Relaxed structures: MnRuCoSn

Films of MnRuCoSn with (110) faces were cut to different thicknesses. Each has the bulk's composition, and bare surfaces. The in-plane lattice was held at the bulk's, and all atoms relaxed.

The (110) surface of MnRuCoSn (F-43m), 4.3 Å film, spin-polarized, relaxed in PBEsol:
8
Lattice="6.0461 0 0 0 4.2752 0 0 0 15.1376" pbc="T T F"
Sn 6.001 2.138 6.158
Ru 1.616 0 6.661
Co 4.439 0 6.739
Mn 3.06 2.138 6.671
Co 1.416 2.138 8.398
Mn 0.037 0 8.467
Ru 4.639 2.138 8.476
Sn 2.978 0 8.98

The (110) surface of MnRuCoSn (F-43m), 4.3 Å film, spin-polarized, relaxed in r2SCAN (doubtful):
8
Lattice="6.1141 0 0 0 4.3233 0 0 0 15.1376" pbc="T T F"
Sn 6.097 2.162 6.269
Ru 1.547 0 6.593
Co 4.561 0 6.62
Mn 3.08 2.162 6.573
Co 1.504 2.162 8.518
Ru 4.604 2.162 8.544
Mn 0.023 0 8.564
Sn 3.04 0 8.869

The (110) surface of MnRuCoSn (F-43m), 6.4 Å film, spin-polarized, relaxed in PBEsol:
12
Lattice="6.0461 0 0 0 4.2752 0 0 0 17.2752" pbc="T T F"
Sn 5.975 2.138 6.22
Ru 1.448 0 6.622
Mn 3.007 2.138 6.623
Co 4.632 0 6.72
Mn 0.068 0 8.638
Sn 3.039 0 8.638
Co 1.404 2.138 8.638
Ru 4.662 2.138 8.638
Co 4.632 0 10.555
Ru 1.448 0 10.653
Mn 3.007 2.138 10.652
Sn 5.975 2.138 11.055

The (110) surface of MnRuCoSn (F-43m), 8.6 Å film, spin-polarized, relaxed in PBEsol:
16
Lattice="6.0461 0 0 0 4.2752 0 0 0 19.4129" pbc="T T F"
Sn 5.988 2.138 6.215
Ru 1.487 0 6.64
Mn 2.982 2.138 6.553
Co 4.602 0 6.733
Mn 0.046 0 8.637
Co 1.481 2.138 8.582
Ru 4.571 2.138 8.55
Sn 3.027 0 8.721
Sn 0.004 2.138 10.692
Co 4.505 0 10.831
Mn 3.069 2.138 10.776
Ru 1.548 0 10.863
Co 1.579 2.138 12.68
Ru 4.51 2.138 12.773
Mn 6.006 0 12.86
Sn 2.965 0 13.198

The (110) surface of MnRuCoSn (F-43m), 8.6 Å film, spin-polarized, relaxed in r2SCAN (doubtful):
16
Lattice="6.1141 0 0 0 4.3233 0 0 0 19.4129" pbc="T T F"
Sn 0.003 2.162 6.237
Ru 1.496 0 6.547
Mn 2.981 2.162 6.467
Co 4.62 0 6.629
Ru 4.618 2.162 8.509
Co 1.513 2.162 8.595
Mn 0.08 0 8.66
Sn 3.032 0 8.697
Sn 6.089 2.162 10.716
Co 4.57 0 10.818
Mn 3.137 2.162 10.753
Ru 1.561 0 10.904
Co 1.563 2.162 12.784
Mn 6.038 0 12.946
Ru 4.553 2.162 12.866
Sn 3.06 0 13.176
